Relaxed structures: MoGeSi

One point defect at a time was put into MoGeSi: Ge vacancy; C interstitial. The perfect cell has 27 atoms. Its lattice was held, and the atoms relaxed.

A neutral Ge vacancy in MoGeSi (I4mm), 27-atom cell, relaxed in PBEsol:
{"group": "I4mm", "cell": {"a": 9.73, "c": 8.006}, "sites": [["Ge", "8c", 0.1659, 0.1659, 0.8325], ["Ge", "8d", 0, 0.3266, 0.3362], ["Mo", "2a", 0, 0, 0.9947], ["Mo", "8c", 0.1715, 0.1715, 0.5062], ["Mo", "8d", 0, 0.3348, 0.0026], ["Si", "2a", 0, 0, 0.6385], ["Si", "8c", 0.1604, 0.1604, 0.1667], ["Si", "8d", 0, 0.3342, 0.6637]]}

A neutral C interstitial in MoGeSi (I4mm), 27-atom cell, relaxed in PBEsol:
{"group": "Imm2", "cell": {"a": 9.73, "b": 9.73, "c": 8.006}, "sites": [["C", "2a", 0, 0, 0.1375], ["Ge", "2b", 0, 0.5, 0.3378], ["Ge", "4c", 0.1704, 0, 0.8349], ["Ge", "4d", 0, 0.1719, 0.3452], ["Ge", "8e", 0.1669, 0.3316, 0.8392], ["Mo", "2b", 0, 0.5, 0.0069], ["Mo", "4c", 0.1671, 0, 0.5066], ["Mo", "4d", 0, 0.1726, 0.9936], ["Mo", "8e", 0.1687, 0.3359, 0.5085], ["Si", "2b", 0, 0.5, 0.6662], ["Si", "4c", 0.1854, 0, 0.1779], ["Si", "4d", 0, 0.1659, 0.6662], ["Si", "8e", 0.1665, 0.3329, 0.165]]}
